Relaxed structures: GeSe

In a sheet of GeSe, every Se atom was replaced by S or Te. Each began in the structure of GeSe, and the atoms and the in-plane lattice relaxed within its symmetry.

A sheet of GeSe, relaxed in PBE (GPAW):
4
Lattice="3.9748 0 0 0 4.2592 0 0 0 15.7833" pbc="T T F"
Se 0.994 2.055 6.587
Ge 2.981 3.825 6.683
Ge 0.994 1.696 9.1
Se 2.981 4.184 9.196

A sheet of GeS, relaxed in PBE (GPAW):
4
Lattice="3.6494 0 0 0 4.4792 0 0 0 15.4646" pbc="T T F"
Ge 2.737 3.915 6.449
S 0.912 2.269 6.665
S 2.737 0.03 8.8
Ge 0.912 1.675 9.015

A sheet of GeTe, relaxed in PBE (GPAW):
4
Lattice="4.2296 0 0 0 4.3704 0 0 0 15.8328" pbc="T T F"
Te 1.057 2.059 6.397
Ge 3.172 3.975 6.717
Ge 1.057 1.789 9.116
Te 3.172 4.244 9.435

A sheet of GeTe, relaxed in LDA (CP2K):
4
Lattice="4.1477 0 0 0 4.2419 0 0 0 15.8328" pbc="T T F"
Te 1.037 1.979 6.4
Ge 3.111 3.877 6.751
Ge 1.037 1.756 9.082
Te 3.111 4.1 9.433

A sheet of GeS, held on the lattice of GeSe, relaxed in PBE (GPAW):
4
Lattice="3.9761 0 0 0 4.2568 0 0 0 15.7833" pbc="T T F"
Ge 2.982 3.745 6.66
S 0.994 2.132 6.788
S 2.982 0.004 8.996
Ge 0.994 1.616 9.123

A sheet of GeS, held on the lattice of GeSe, relaxed in LDA (CP2K):
4
Lattice="3.9021 0 0 0 4.0592 0 0 0 15.7833" pbc="T T F"
Ge 2.927 3.609 6.686
S 0.976 1.995 6.793
S 2.927 4.025 8.991
Ge 0.976 1.579 9.097
